Relaxed structures: VIr

Shear strain was applied to VIr between [110] and [001]. The strain is the decrease of the right angle between them, in hundredths of a radian. Only the atoms relaxed in the strained cells.

VIr (P4/mmm), relaxed in PBEsol+D3(BJ)-ATM (our DFT code):
{"group": "P4/mmm", "cell": {"a": 2.7, "c": 3.615}, "sites": [["Ir", "1d", 0.5, 0.5, 0.5], ["V", "1a", 0, 0, 0]]}

VIr (P4/mmm), relaxed in optB88-vdW (CP2K):
{"group": "P4/mmm", "cell": {"a": 2.749, "c": 3.682}, "sites": [["Ir", "1d", 0.5, 0.5, 0.5], ["V", "1a", 0, 0, 0]]}

VIr (P4/mmm), +1.8% shear strain between [110] and [001], relaxed in r2SCAN (our DFT code):
{"group": "C2/m", "cell": {"a": 3.872, "b": 3.871, "c": 3.64, "beta": 91.03}, "sites": [["Ir", "2d", 0, 0.5, 0.5], ["V", "2a", 0, 0, 0]]}

VIr (P4/mmm), +1.8% shear strain between [110] and [001], relaxed in PBEsol (VASP):
{"group": "C2/m", "cell": {"a": 3.847, "b": 3.847, "c": 3.638, "beta": 91.03}, "sites": [["Ir", "2d", 0, 0.5, 0.5], ["V", "2a", 0, 0, 0]]}

VIr (P4/mmm), +1.8% shear strain between [110] and [001], relaxed in PBEsol+D3(BJ)-ATM (our DFT code):
{"group": "C2/m", "cell": {"a": 3.818, "b": 3.818, "c": 3.615, "beta": 91.03}, "sites": [["Ir", "2d", 0, 0.5, 0.5], ["V", "2a", 0, 0, 0]]}

VIr (P4/mmm), +1.8% shear strain between [110] and [001], relaxed in TPSS (VASP):
{"group": "C2/m", "cell": {"a": 3.872, "b": 3.872, "c": 3.654, "beta": 91.03}, "sites": [["Ir", "2d", 0, 0.5, 0.5], ["V", "2a", 0, 0, 0]]}

VIr (P4/mmm), +1.8% shear strain between [110] and [001], relaxed in HSE06 (our DFT code):
{"group": "C2/m", "cell": {"a": 3.85, "b": 3.85, "c": 3.627, "beta": 91.03}, "sites": [["Ir", "2d", 0, 0.5, 0.5], ["V", "2a", 0, 0, 0]]}

VIr (P4/mmm), +3.6% shear strain between [110] and [001], relaxed in r2SCAN (our DFT code):
{"group": "C2/m", "cell": {"a": 3.872, "b": 3.871, "c": 3.641, "beta": 92.06}, "sites": [["Ir", "2d", 0, 0.5, 0.5], ["V", "2a", 0, 0, 0]]}

VIr (P4/mmm), +3.6% shear strain between [110] and [001], relaxed in PBEsol (VASP):
{"group": "C2/m", "cell": {"a": 3.848, "b": 3.847, "c": 3.639, "beta": 92.06}, "sites": [["Ir", "2d", 0, 0.5, 0.5], ["V", "2a", 0, 0, 0]]}

VIr (P4/mmm), +3.6% shear strain between [110] and [001], relaxed in PBEsol+D3(BJ)-ATM (our DFT code):
{"group": "C2/m", "cell": {"a": 3.819, "b": 3.818, "c": 3.616, "beta": 92.06}, "sites": [["Ir", "2d", 0, 0.5, 0.5], ["V", "2a", 0, 0, 0]]}

VIr (P4/mmm), +3.6% shear strain between [110] and [001], relaxed in TPSS (VASP):
{"group": "C2/m", "cell": {"a": 3.872, "b": 3.872, "c": 3.654, "beta": 92.06}, "sites": [["Ir", "2d", 0, 0.5, 0.5], ["V", "2a", 0, 0, 0]]}

VIr (P4/mmm), +3.6% shear strain between [110] and [001], relaxed in HSE06 (our DFT code):
{"group": "C2/m", "cell": {"a": 3.85, "b": 3.85, "c": 3.628, "beta": 92.06}, "sites": [["Ir", "2d", 0, 0.5, 0.5], ["V", "2a", 0, 0, 0]]}

VIr (P4/mmm), +5.4% shear strain between [110] and [001], relaxed in r2SCAN (our DFT code):
{"group": "C2/m", "cell": {"a": 3.873, "b": 3.871, "c": 3.641, "beta": 93.09}, "sites": [["Ir", "2d", 0, 0.5, 0.5], ["V", "2a", 0, 0, 0]]}

VIr (P4/mmm), +5.4% shear strain between [110] and [001], relaxed in PBEsol (VASP):
{"group": "C2/m", "cell": {"a": 3.848, "b": 3.847, "c": 3.64, "beta": 93.09}, "sites": [["Ir", "2d", 0, 0.5, 0.5], ["V", "2a", 0, 0, 0]]}

VIr (P4/mmm), +5.4% shear strain between [110] and [001], relaxed in PBEsol+D3(BJ)-ATM (our DFT code):
{"group": "C2/m", "cell": {"a": 3.82, "b": 3.818, "c": 3.617, "beta": 93.09}, "sites": [["Ir", "2d", 0, 0.5, 0.5], ["V", "2a", 0, 0, 0]]}

VIr (P4/mmm), +5.4% shear strain between [110] and [001], relaxed in TPSS (VASP):
{"group": "C2/m", "cell": {"a": 3.873, "b": 3.872, "c": 3.655, "beta": 93.09}, "sites": [["Ir", "2d", 0, 0.5, 0.5], ["V", "2a", 0, 0, 0]]}

VIr (P4/mmm), +5.4% shear strain between [110] and [001], relaxed in HSE06 (our DFT code):
{"group": "C2/m", "cell": {"a": 3.851, "b": 3.85, "c": 3.628, "beta": 93.09}, "sites": [["Ir", "2d", 0, 0.5, 0.5], ["V", "2a", 0, 0, 0]]}

VIr (P4/mmm), +5.4% shear strain between [110] and [001], relaxed in optB88-vdW (CP2K):
{"group": "C2/m", "cell": {"a": 3.89, "b": 3.888, "c": 3.683, "beta": 93.09}, "sites": [["Ir", "2d", 0, 0.5, 0.5], ["V", "2a", 0, 0, 0]]}
